Crystal record: NaBi2NbSe6 (C2/m)

This crystal was derived from KLa2NbO6 (C2/m) by replacing La by Bi, then replacing O by Se, then replacing K by Na.

Method
VASP relaxed the cell in PBEsol, with PBE PAW potentials (Na_pv, Se, Nb_sv, Bi_d), a 520 eV cutoff, Gaussian smearing of 0.02 eV. That geometry also served for the hybrid HSE06 (VASP) and r2SCAN (VASP). A copy was also relaxed with the machine-learned potential SevenNet-l3i5.

Computing times, on virtual CPUs of a shared AMD EPYC server
Method | k-points | One run
PBEsol (VASP) | 3×3×2 | 4.3 min on 4 CPUs
r2SCAN (VASP) | 3×3×2 | 8 min on 4 CPUs
mBEEF (VASP) | 3×3×2 | 9.4 min on 4 CPUs
r2SCANh (VASP) | 2×2×1 | 4.7 min on 12 CPUs
HSE06 (VASP) | 2×2×1 | 5.8 min on 12 CPUs
SevenNet-l3i5 | n/a | under 1 s on 1 CPU
One run is the wall time to compute the 20-atom cell from scratch, at fixed geometry with those k-points, plus any analysis of its bands, orbitals and charges, which differs between methods.

A machine-learned potential finds that this structure, once disturbed, distorts and gains at least 38 meV per atom. Spin-orbit coupling is left out of the properties listed below, though the crystal holds Bi.

Properties
Band gap (eV): PBEsol gives 0.03, HSE06 gives 0.64, r2SCAN gives 0.29
Formation energy (eV/atom): PBEsol gives −0.469, SevenNet-l3i5 gives −0.557
Volume per atom (Å³): PBEsol gives 27.77, SevenNet-l3i5 gives 29.54

The PBEsol gap is so narrow that the bands may be crossed or inverted.

Stability
At 0 K, SevenNet-l3i5 finds a vibration that is very soft or unstable.

Structure
Monoclinic, C2/m (No. 12), with a = 15.421 Å, b = 7.022 Å, c = 10.697 Å, β = 106.5°
Se 4g (0, 0.241, 0), 4i (0.3033, 0, 0.5029), 8j (0.0403, 0.256, 0.6879), 8j (0.2313, 0.247, 0.1611)
Na 4i (0.1147, 0, 0.5020)
Nb 4i (0.3299, 0, 0.2972)
Bi 4i (0.8710, 0, 0.0976), 4i (0.5761, 0, 0.2050)

Na has 5 Se at 2.91 to 3.21 Å; Nb has 5 Se at 2.35 to 2.60 Å.